Crystal record: Li4AgCuAs2 (R3m)

This crystal was modelled from Li4AgCuSb2 (R3m; itself made from Li2CuSb by substitution) by replacing Sb by As.

PBE: plane-wave DFT, gave the structure
PET-OMat-S: machine-learned potential, relaxed for itself
r2SCAN: meta-GGA DFT, at the PBE geometry

Computing times, on virtual CPUs of a shared Intel Xeon (Granite Rapids) server
Method | k-points | One run
PBE | 10×10×10 | 2.1 min on 1 CPU
r2SCAN | 10×10×10 | 4 min on 1 CPU
PET-OMat-S | n/a | under 1 s on 1 CPU
One run is the wall time to compute the 8-atom cell from scratch, at fixed geometry with those k-points, plus any analysis of its bands, orbitals and charges, which differs between methods.

{"space_group": "R3m (No. 160, hexagonal axes)", "abc_angstrom": [4.359, 4.359, 21.395], "angles": [90, 90, 120], "sites": [["Li", "3a", 0, 0, 0.8782], ["Li", "3a", 0, 0, 0.2489], ["Li", "3a", 0, 0, 0.3732], ["Li", "3a", 0, 0, 0.7513], ["Cu", "3a", 0, 0, 0.9999], ["Ag", "3a", 0, 0, 0.5009], ["As", "3a", 0, 0, 0.6287], ["As", "3a", 0, 0, 0.1189]]}

Property | Method and value
Band gap (eV) | PBE gives 0.00, r2SCAN gives 0.31
Formation energy (eV/atom) | PBE gives −0.475, PET-OMat-S gives −0.473
Volume per atom (Å³) | PBE gives 14.67, PET-OMat-S gives 14.57
Bulk modulus (GPa) | PET-OMat-S gives 59
Harmonic-mean electron mass (m_e) | r2SCAN gives 0.044
Harmonic-mean hole mass (m_e) | r2SCAN gives 0.13

It has no band gap in PBE.

At 0 K, PET-OMat-S finds a vibration that is very soft or unstable.